Magnetic moments of Zn2V3FeO8 (C2/m)

The starting structure is that of Zn2Cr3FeO8 (R-3m), with Cr replaced by V.

Method
VASP relaxed the atoms and the lattice in PBE+U, with PBE PAW potentials (O, V_pv, Fe_pv, Zn), a 520 eV cutoff, Gaussian smearing of 0.05 eV, U = 3.25 eV on V d, U = 5.3 eV on Fe d and 5×5×5 k-points along the computed cell's own vectors. r2SCAN was run once at that geometry, with no U, from the same starting spins. The spins are collinear and spin–orbit coupling is left out, so no moment has an orbital part. An atom's moment is the part within a sphere round it, so the atoms' moments needn't add up to the cell's. In a test, such moments on V to Ni lay typically 0.2 to 0.4 μB from measured ordered moments. In a test, a search of spin orders like the one below ended with antiparallel spins for three in four known antiferromagnets, and with parallel ones for seven in eight ferromagnets.

Computing times, on virtual CPUs of a shared server
Method | k-points | Work | Runs | Total CPU time
PBE+U (VASP) | 5×5×5 | 1 cell of 14 atoms, relaxed | 11 | 5.4 h
r2SCAN (VASP) | 5×5×5 | 1 cell of 14 atoms, fixed geometry | 1 | 67 min
A total includes any relaxation, mostly from another method's geometry, and further runs for band edges, spin states, other properties or references, whose cells and meshes can differ.

The relaxed crystal lies within 0.1 Å of the higher symmetry R-3m. In a test of crystals so near a higher symmetry, about one in twenty had stopped over 1 meV per atom short of its minimum. The PBE+U formation energy is against the pure elements, each relaxed by the same method but with no U on V or Fe. It includes the fitted corrections of Wang et al. (2021) that the Materials Project uses: −0.687 eV for each O, −1.700 eV for each V and −2.256 eV for each Fe. In a test on known compounds, such values lay typically 0.05 eV per atom from measured enthalpies, and over 0.18 in one case of ten. It doesn't show whether the crystal is stable against other compounds.

Structure
The crystal is monoclinic, C2/m (No. 12), with a = 10.488 Å, b = 6.033 Å, c = 6.043 Å, β = 125.0°. These and the sites are of the conventional cell, and the computed one has 14 atoms.

Element | Site | Position | Spin moment in PBE+U (μB) | Spin moment in r2SCAN (μB)
O | 4i | 0.7410, 0, 0.2204 | 0.00 | 0.03
O | 8j | 0.4907, 0.2285, 0.2412 | 0.08 | 0.09
O | 4i | 0.2602, 0, 0.2388 | 0.10 | 0.11
V | 4e | 1/4, 1/4, 0 | −1.86 | −1.73
V | 2b | 0, 1/2, 0 | 1.86 | 1.77
Fe | 2d | 0, 1/2, 1/2 | 4.28 | 4.04
Zn | 4i | 0.1245, 0, 0.3752 | 0.01 | 0.01

Results
Property | Method and value
Net spin moment of the 14-atom cell | PBE+U gives 3.00 μB, r2SCAN gives 3.00 μB
Formation energy | PBE+U gives −2.213 eV/atom
Volume | PBE+U gives 11.19 Å³ per atom

In PBE+U the state given has antiparallel spins that don't cancel, and a gap at the computed k-points. Its spins started with sizes of 3 μB on V and 5 μB on Fe. The crystal was first relaxed from a start with parallel spins, and two other patterns of signs were then tried at that geometry. The lower lay 28 meV per atom of Fe or V below the first state, so it was relaxed in its turn and is the one given. The first had parallel spins, with a net moment of 11.00 μB for this cell. An order that wasn't tried may lie lower. The relaxation kept the symmetry of the atoms and their starting spins. Any distortions of under 0.02 Å were then averaged out. The crystal started in the space group R-3m and ended in C2/m. That change may belong to this one state at 0 K, and need not be seen in a sample.